Relaxed structures: LaY4In5

In LaY4In5, every In atom was replaced by Ga or Cd. Each began in the structure of LaY4In5, and the atoms and the lattice relaxed within its symmetry.

LaY4In5 (P4/mmm), relaxed in PBEsol (Quantum ESPRESSO):
{"group": "P4/mmm", "cell": {"a": 3.736, "c": 18.764}, "sites": [["In", "1d", 0.5, 0.5, 0.5], ["In", "2h", 0.5, 0.5, 0.1117], ["In", "2h", 0.5, 0.5, 0.3055], ["La", "1a", 0, 0, 0], ["Y", "2g", 0, 0, 0.2081], ["Y", "2g", 0, 0, 0.4028]]}

LaY4Ga5 (P4/mmm), relaxed in PBEsol (Quantum ESPRESSO):
{"group": "P4/mmm", "cell": {"a": 3.55, "c": 17.889}, "sites": [["Ga", "1d", 0.5, 0.5, 0.5], ["Ga", "2h", 0.5, 0.5, 0.1121], ["Ga", "2h", 0.5, 0.5, 0.3052], ["La", "1a", 0, 0, 0], ["Y", "2g", 0, 0, 0.2073], ["Y", "2g", 0, 0, 0.4025]]}

LaY4Cd5 (P4/mmm), relaxed in PBEsol (Quantum ESPRESSO):
{"group": "P4/mmm", "cell": {"a": 3.693, "c": 18.835}, "sites": [["Cd", "1d", 0.5, 0.5, 0.5], ["Cd", "2h", 0.5, 0.5, 0.1133], ["Cd", "2h", 0.5, 0.5, 0.3047], ["La", "1a", 0, 0, 0], ["Y", "2g", 0, 0, 0.2074], ["Y", "2g", 0, 0, 0.4026]]}

LaY4Cd5 (P4/mmm), held on the lattice of LaY4In5, relaxed in r2SCAN (VASP):
{"group": "P4/mmm", "cell": {"a": 3.79, "c": 19.033}, "sites": [["Cd", "1d", 0.5, 0.5, 0.5], ["Cd", "2h", 0.5, 0.5, 0.1135], ["Cd", "2h", 0.5, 0.5, 0.3045], ["La", "1a", 0, 0, 0], ["Y", "2g", 0, 0, 0.2073], ["Y", "2g", 0, 0, 0.4026]]}

LaY4Cd5 (P4/mmm), held on the lattice of LaY4In5, relaxed in PBEsol (Quantum ESPRESSO):
{"group": "P4/mmm", "cell": {"a": 3.736, "c": 18.765}, "sites": [["Cd", "1d", 0.5, 0.5, 0.5], ["Cd", "2h", 0.5, 0.5, 0.1135], ["Cd", "2h", 0.5, 0.5, 0.3045], ["La", "1a", 0, 0, 0], ["Y", "2g", 0, 0, 0.2072], ["Y", "2g", 0, 0, 0.4026]]}
